K6MnCl8 (Fm-3m)

This crystal was derived from Na6MnCl8 (Fm-3m) by replacing Na by K.

We optimised the atoms and lattice with plane-wave PBEsol, keeping the symmetry. We then ran the hybrid HSE06 on the result. For comparison we relaxed it with the machine-learned potential PET-OMat-S and r2SCAN.

Computing times, on virtual CPUs of a shared Intel Xeon (Granite Rapids) server
Method | k-points | One run
PBEsol | 4×4×4 | 80 s on 2 CPUs
r2SCAN | 4×4×4 | 2.6 min on 2 CPUs
HSE06 | 2×2×2 | 3.4 min on 2 CPUs
PET-OMat-S | n/a | 1 s on 1 CPU
One run is the wall time to compute the 15-atom cell from scratch, at fixed geometry with those k-points, plus any analysis of its bands, orbitals and charges, which differs between methods.

The formation energy's elemental references include antiferromagnetic fcc Mn. The spins were started parallel, and another order may lie lower.

Cubic, Fm-3m (No. 225), with a = 12.294 Å
K 24d (0, 1/4, 1/4)
Cl 8c (1/4, 1/4, 1/4), 24e (0, 0, 0.2073)
Mn 4a (0, 0, 0)

K has 6 Cl at 3.07 to 3.12 Å; Mn has 6 Cl at 2.55 Å.

At 0 K, PBEsol finds no imaginary vibration at the zone centre.

Band gap (eV): PBEsol gives 2.55, HSE06 gives 4.99, r2SCAN gives 3.98
Formation energy (eV/atom): PBEsol gives −1.819, PET-OMat-S gives −1.946, r2SCAN gives −2.120
Spin moment per atom (μB): PBEsol gives 0.33, HSE06 gives 0.33, r2SCAN gives 0.33
Volume per atom (Å³): PBEsol gives 30.97, PET-OMat-S gives 32.92, r2SCAN gives 31.80
Bulk modulus (GPa): PBEsol gives 18, PET-OMat-S gives 16
Shear modulus (GPa): PBEsol gives 10, PET-OMat-S gives 9
Debye temperature from elasticity (K): PBEsol gives 230, PET-OMat-S gives 221

In PBEsol the valence edge is mainly Mn d and Cl p; the conduction edge is mainly Mn d.